Relaxed structures: BN

In a sheet of BN, a fraction x of the B atoms was replaced by Al. Every composition used one cell of 8 atoms with 4 of these sites, and the atoms and the in-plane lattice relaxed.

A sheet of BN, relaxed in rSCAN (VASP):
8
Lattice="4.9936 0 0 -2.4968 4.3246 0 0 0 13.0038" pbc="T T F"
B 0 0 6.502
B 2.497 0 6.502
N 1.248 0.721 6.502
N 3.745 0.721 6.502
B -1.248 2.162 6.502
B 1.248 2.162 6.502
N 0 2.883 6.502
N 2.497 2.883 6.502

A sheet of AlB3N4, unstable to distortion according to a learned potential, relaxed in rSCAN (VASP):
8
Lattice="5.3263 0 0 -2.6631 4.6127 0 0 0 13" pbc="T T F"
Al 0 0 6.5
B 2.663 0.036 6.5
N 1.47 0.848 6.5
N 3.857 0.848 6.5
B 1.363 2.288 6.5
B 3.963 2.288 6.5
N 2.663 2.916 6.5
N 0 3.075 6.5

A sheet of AlBN2, relaxed in rSCAN (VASP):
8
Lattice="5.5113 0 0 -2.7557 4.959 0 0 0 13" pbc="T T F"
N 1.378 1.027 6.5
N 4.134 1.027 6.5
B 1.378 2.448 6.5
B 4.134 2.448 6.5
N 0 3.152 6.5
N 2.756 3.152 6.5
Al 0 4.943 6.5
Al 2.756 4.943 6.5

A sheet of AlBN2, relaxed in LDA (CP2K):
8
Lattice="5.4744 0 0 -2.7372 4.9306 0 0 0 13" pbc="T T F"
N 1.369 1.018 6.5
N 4.106 1.018 6.5
B 1.369 2.44 6.5
B 4.106 2.44 6.5
N 0 3.134 6.5
N 2.737 3.134 6.5
Al 0 4.913 6.5
Al 2.737 4.913 6.5

A sheet of Al3BN4, unstable to distortion according to a learned potential, relaxed in rSCAN (VASP):
8
Lattice="5.912 0 0 -2.956 5.12 0 0 0 13" pbc="T T F"
N 4.434 0.853 6.5
N 1.478 1.046 6.5
Al -1.478 2.567 6.5
B 1.478 2.56 6.5
N 0.167 3.317 6.5
N 2.789 3.317 6.5
Al -2.95 5.117 6.5
Al -0.006 5.117 6.5

A sheet of Al3BN4, unstable to distortion according to a learned potential, relaxed in LDA (CP2K):
8
Lattice="5.8742 0 0 -2.9371 5.0872 0 0 0 13" pbc="T T F"
N 4.406 0.848 6.5
N 1.469 1.037 6.5
B 1.469 2.544 6.5
Al -1.469 2.551 6.5
N 0.164 3.297 6.5
N 2.773 3.297 6.5
Al -2.93 5.083 6.5
Al -0.007 5.083 6.5

A sheet of AlN, relaxed in LDA (CP2K):
8
Lattice="6.1611 0 0 -3.0806 5.3357 0 0 0 13" pbc="T T F"
Al 0 0 6.5
Al 3.081 0 6.5
N 1.54 0.889 6.5
N 4.621 0.889 6.5
Al -1.54 2.668 6.5
Al 1.54 2.668 6.5
N 0 3.557 6.5
N 3.081 3.557 6.5
